Relaxed structures: Sr2RuZnO6

In Sr2RuZnO6, one Sr atom in 8 was replaced by Na or K. All runs used one cell of 40 atoms, in which the atoms and the lattice relaxed.

Sr2RuZnO6 (C2/m), spin-polarized, relaxed in HSE06:
{"group": "C2/m", "cell": {"a": 9.6, "b": 5.567, "c": 5.633, "beta": 125.76}, "sites": [["O", "4i", 0.2363, 0.5, 0.7923], ["O", "8j", 0.0306, 0.2608, 0.2916], ["Ru", "2d", 0, 0.5, 0.5], ["Sr", "4i", 0.2491, 0.5, 0.2525], ["Zn", "2a", 0, 0, 0]]}

Na substituting for Sr in Sr2RuZnO6 (C2/m), 1 in 8, spin-polarized, relaxed in r2SCAN:
40
Lattice="-3.2591 5.5396 4.5596 3.2591 5.5396 -4.5596 -6.3372 -5.5396 -4.5618" pbc="T T T"
O -3.758 1.438 -7.804
Ru -4.691 -2.747 -6.832
Ru -4.691 2.747 -6.832
O -0.853 1.348 -5.879
Na -3.114 0 -5.762
O -3.359 2.812 -5.5
Zn -6.311 0 -4.569
Zn -1.552 2.75 -4.557
Zn 3.251 5.54 -4.557
O -4.464 0 -3.656
O 0.28 2.77 -3.615
O -4.529 5.54 -3.636
Sr -4.762 -2.775 -3.416
Sr -4.762 2.775 -3.416
Sr 0.014 5.54 -3.399
O -6.997 -1.429 -3.252
O -6.997 1.429 -3.252
O -2.175 1.357 -3.194
O -7.017 4.102 -3.245
O -2.228 4.205 -3.249
O -2.228 6.875 -3.249
Ru -3.168 0 -2.31
Ru -3.206 5.54 -2.269
O -4.138 -1.341 -1.332
O -4.138 1.341 -1.332
O 0.671 1.429 -1.324
O 0.65 4.09 -1.31
O -4.112 4.191 -1.319
O 0.65 6.989 -1.31
Sr -6.379 0 -1.148
Sr -1.577 2.776 -1.14
Sr -1.577 8.303 -1.14
O -1.811 5.54 -0.953
O -1.84 0 -0.916
O -6.618 2.728 -0.94
Zn -4.811 2.79 0.003
O -2.98 2.77 0.944
Sr -3.21 5.54 1.147
O -5.434 4.182 1.365
O -2.588 4.111 3.236

Na substituting for Sr in Sr2RuZnO6 (C2/m), 1 in 8, spin-polarized, relaxed in PBEsol:
40
Lattice="-3.2472 5.5108 4.551 3.2472 5.5108 -4.551 -6.304 -5.5108 -4.546" pbc="T T T"
O -3.71 1.431 -7.763
Ru -4.669 -2.741 -6.814
Ru -4.669 2.741 -6.814
O -0.856 1.348 -5.88
Na -3.085 0 -5.751
O -3.362 2.813 -5.455
Zn -6.267 0 -4.553
Zn -1.546 2.732 -4.548
Zn 3.235 5.511 -4.542
O -4.419 0 -3.677
O 0.297 2.756 -3.636
O -4.481 5.511 -3.644
Sr -4.742 -2.762 -3.398
Sr -4.742 2.762 -3.398
Sr 0.018 5.511 -3.383
O -6.948 -1.415 -3.224
O -6.948 1.415 -3.224
O -2.144 1.353 -3.165
O -6.958 4.079 -3.212
O -2.186 4.179 -3.223
O -2.186 6.842 -3.223
Ru -3.152 0 -2.298
Ru -3.178 5.511 -2.262
O -4.142 -1.335 -1.345
O -4.142 1.335 -1.345
O 0.643 1.412 -1.341
O 0.625 4.066 -1.325
O -4.103 4.163 -1.329
O 0.625 6.955 -1.325
Sr -6.349 0 -1.145
Sr -1.567 2.759 -1.138
Sr -1.567 8.262 -1.138
O -1.852 0 -0.882
O -6.609 2.697 -0.904
O -1.813 5.511 -0.923
Zn -4.793 2.779 0.003
O -2.951 2.755 0.915
Sr -3.202 5.511 1.147
O -5.391 4.158 1.386
O -2.604 4.099 3.21

Na substituting for Sr in Sr2RuZnO6 (C2/m), 1 in 8, spin-polarized, relaxed in HSE06:
40
Lattice="-3.2587 5.5524 4.5602 3.2587 5.5524 -4.5602 -6.3371 -5.5524 -4.5629" pbc="T T T"
O -3.83 1.469 -7.832
Ru -4.678 2.767 -6.815
Na -3.194 0 -5.865
O -0.874 1.337 -5.932
O -3.367 2.775 -5.51
Zn 3.241 5.552 -4.556
Zn -1.522 2.766 -4.537
O -4.571 5.552 -3.681
O -4.345 0 -3.619
O 0.304 2.744 -3.613
Sr -4.799 -2.814 -3.436
Sr -4.799 2.814 -3.436
O -7.088 4.084 -3.272
O -2.255 4.242 -3.255
Sr 0.031 5.552 -3.31
O -2.255 6.863 -3.255
O -6.922 -1.425 -3.205
O -6.922 1.425 -3.205
O -2.145 1.337 -3.147
Ru -3.149 0 -2.304
Ru -7.936 2.785 -2.255
Ru -3.236 5.552 -2.278
O -4.116 -1.326 -1.363
O -4.116 1.326 -1.363
O 0.659 1.459 -1.355
O -4.132 4.215 -1.371
O 0.657 4.101 -1.288
O 0.657 7.004 -1.288
Sr -6.374 0 -1.13
Sr -1.557 2.851 -1.125
Sr -1.557 8.254 -1.125
O -1.891 0 -0.932
O -6.626 2.777 -0.949
O -1.852 5.552 -0.938
Zn -4.781 2.787 0.023
Zn -0.019 5.552 -0.01
O -2.955 2.809 0.947
Sr -3.164 5.552 1.149
O -5.404 4.215 1.413
O -2.599 4.094 3.205

K substituting for Sr in Sr2RuZnO6 (C2/m), 1 in 8, spin-polarized, relaxed in r2SCAN:
40
Lattice="-3.2658 5.5576 4.5633 3.2658 5.5576 -4.5633 -6.3636 -5.5576 -4.575" pbc="T T T"
O -3.825 1.494 -7.902
K -3.143 0 -5.714
O -3.367 2.846 -5.539
Zn -1.568 2.758 -4.567
Zn -6.357 5.558 -4.559
O 0.247 2.734 -3.595
O -4.55 5.558 -3.627
O -4.602 0 -3.509
Sr -4.786 -2.774 -3.43
Sr -4.786 2.774 -3.43
Sr 0.037 5.558 -3.41
O -7.045 -1.418 -3.269
O -7.045 1.418 -3.269
O -7.09 4.064 -3.339
O -2.214 4.235 -3.273
O -2.214 6.88 -3.273
O -2.238 1.354 -3.237
Ru -7.991 -2.771 -2.298
Ru -3.189 0 -2.286
Ru -7.991 2.771 -2.298
Ru -3.185 5.558 -2.282
O -4.106 -1.357 -1.283
O -4.106 1.357 -1.283
O 0.676 1.423 -1.32
O 0.677 4.095 -1.304
O -4.052 4.183 -1.338
O -4.052 6.932 -1.338
O 0.677 7.021 -1.304
Sr -6.379 0 -1.16
Sr -1.592 2.781 -1.142
Sr -1.592 8.335 -1.142
O -1.822 0 -0.954
O -6.633 2.712 -0.975
O -1.796 5.558 -0.957
Zn -4.834 2.8 -0.003
Zn 0.014 5.558 -0.026
O -3.019 2.823 0.968
Sr -3.231 5.558 1.147
O -5.504 4.203 1.326
O -2.59 4.134 3.243

K substituting for Sr in Sr2RuZnO6 (C2/m), 1 in 8, spin-polarized, relaxed in PBEsol:
40
Lattice="-3.2551 5.528 4.5554 3.2551 5.528 -4.5554 -6.3275 -5.528 -4.5561" pbc="T T T"
Zn -3.066 0 -9.091
O -3.767 1.489 -7.861
K -3.117 0 -5.698
O -3.37 2.837 -5.486
Zn -1.56 2.737 -4.554
O 0.271 2.716 -3.623
O -4.494 5.528 -3.636
O -4.559 0 -3.529
Sr -4.761 -2.758 -3.407
Sr -4.761 2.758 -3.407
Sr 0.04 5.528 -3.399
O -7.022 4.039 -3.305
O -6.986 -1.402 -3.233
O -2.205 1.349 -3.203
O -6.986 1.402 -3.233
O -2.166 4.207 -3.243
O -2.166 6.849 -3.243
Ru -3.175 0 -2.271
Ru -3.157 5.528 -2.274
O -4.112 -1.351 -1.293
O -4.112 1.351 -1.293
O 0.648 1.408 -1.338
O 0.649 4.073 -1.328
O -4.046 4.153 -1.346
O -4.046 6.904 -1.346
O 0.649 6.983 -1.328
Sr -6.345 0 -1.154
Sr -1.582 2.762 -1.141
Sr -1.582 8.294 -1.141
O -1.832 0 -0.916
O -6.626 2.691 -0.931
O -1.805 5.528 -0.922
Zn -4.816 2.791 0.001
Zn 0.02 5.528 -0.03
O -2.984 2.812 0.933
Sr -3.227 5.528 1.148
O -5.46 4.179 1.352
Ru -1.626 2.779 2.27
Ru -1.626 8.277 2.27
O -2.607 4.12 3.217

K substituting for Sr in Sr2RuZnO6 (C2/m), 1 in 8, spin-polarized, relaxed in HSE06:
40
Lattice="-3.2613 5.5466 4.5631 3.2613 5.5466 -4.5631 -6.3887 -5.5466 -4.599" pbc="T T T"
Zn -3.122 0 -9.14
O -3.892 1.526 -7.89
K -3.186 0 -5.72
O -3.438 2.833 -5.561
Zn -1.556 2.772 -4.565
O -4.591 5.547 -3.702
O 0.285 2.68 -3.6
O -4.563 0 -3.479
Sr -4.789 -2.741 -3.427
Sr -4.789 2.741 -3.427
Sr -0.002 5.547 -3.408
O -7.153 4.02 -3.327
O -2.247 4.244 -3.283
O -2.247 6.849 -3.283
O -7.019 -1.41 -3.246
O -2.217 1.341 -3.247
O -7.019 1.41 -3.246
Ru -8.009 -2.743 -2.312
Ru -3.161 0 -2.295
Ru -8.009 2.743 -2.312
Ru -3.234 5.547 -2.304
O 0.659 1.446 -1.366
O -4.1 4.193 -1.402
O -4.1 6.9 -1.402
O -4.092 -1.361 -1.292
O -4.092 1.361 -1.292
O 0.67 4.082 -1.326
O 0.67 7.011 -1.326
Sr -1.617 2.81 -1.171
Sr -1.617 8.283 -1.171
Sr -6.322 0 -1.148
O -6.699 2.713 -0.998
O -1.853 5.547 -0.952
O -1.838 0 -0.943
Zn -4.817 2.775 -0.002
Zn -0.016 5.547 -0.043
O -2.977 2.866 0.963
Sr -3.242 5.547 1.114
O -5.478 4.206 1.316
O -2.603 4.101 3.197
